Relaxed structures: Sn2GeSi

In Sn2GeSi, every Ge atom was replaced by C or Pb. Each began in the structure of Sn2GeSi, and the atoms and the lattice relaxed within its symmetry.

Sn2CSi (R3m), relaxed in PBEsol (VASP):
{"group": "R3m", "cell": {"a": 3.864, "c": 19.534}, "sites": [["C", "3a", 0, 0, 0.4923], ["Si", "3a", 0, 0, 0.3958], ["Sn", "3a", 0, 0, 0.0034], ["Sn", "3a", 0, 0, 0.8586]]}

Sn2PbSi (R3m), relaxed in PBEsol (VASP):
{"group": "R3m", "cell": {"a": 4.463, "c": 22.365}, "sites": [["Pb", "3a", 0, 0, 0.4927], ["Si", "3a", 0, 0, 0.3732], ["Sn", "3a", 0, 0, 0.0054], ["Sn", "3a", 0, 0, 0.8787]]}

Sn2PbSi (R3m), held on the lattice of Sn2GeSi, relaxed in PBEsol (VASP):
{"group": "R3m", "cell": {"a": 4.279, "c": 20.939}, "sites": [["Pb", "3a", 0, 0, 0.4925], ["Si", "3a", 0, 0, 0.3713], ["Sn", "3a", 0, 0, 0.0072], ["Sn", "3a", 0, 0, 0.879]]}
